Relaxed structures: TiN

Films of TiN with (001) faces were cut to different thicknesses. Each has the bulk's composition, and bare surfaces. The in-plane lattice was held at the bulk's, and all atoms relaxed.

The (001) surface of TiN (Fm-3m), 4.2 Å film, relaxed in PBE (VASP):
4
Lattice="3.0046 0 0 0 3.0046 0 0 0 15.1246" pbc="T T F"
N 0 0 6.463
Ti 1.502 1.502 6.603
Ti 0 0 8.521
N 1.502 1.502 8.661

The (001) surface of TiN (Fm-3m), 6.4 Å film, relaxed in PBE (VASP):
6
Lattice="3.0046 0 0 0 3.0046 0 0 0 17.2492" pbc="T T F"
N 0 0 6.428
Ti 1.502 1.502 6.632
Ti 0 0 8.625
N 1.502 1.502 8.625
Ti 1.502 1.502 10.617
N 0 0 10.821

The (001) surface of TiN (Fm-3m), 8.5 Å film, relaxed in PBE (VASP):
8
Lattice="3.0046 0 0 0 3.0046 0 0 0 19.3738" pbc="T T F"
N 0 0 6.459
Ti 1.502 1.502 6.627
N 1.502 1.502 8.595
Ti 0 0 8.668
Ti 1.502 1.502 10.706
N 0 0 10.778
Ti 0 0 12.747
N 1.502 1.502 12.915

The (001) surface of TiN (Fm-3m), 10.6 Å film, relaxed in PBE (VASP):
10
Lattice="3.0046 0 0 0 3.0046 0 0 0 21.4984" pbc="T T F"
N 0 0 6.436
Ti 1.502 1.502 6.616
Ti 0 0 8.618
N 1.502 1.502 8.625
N 0 0 10.749
Ti 1.502 1.502 10.749
Ti 0 0 12.88
N 1.502 1.502 12.874
Ti 1.502 1.502 14.883
N 0 0 15.063
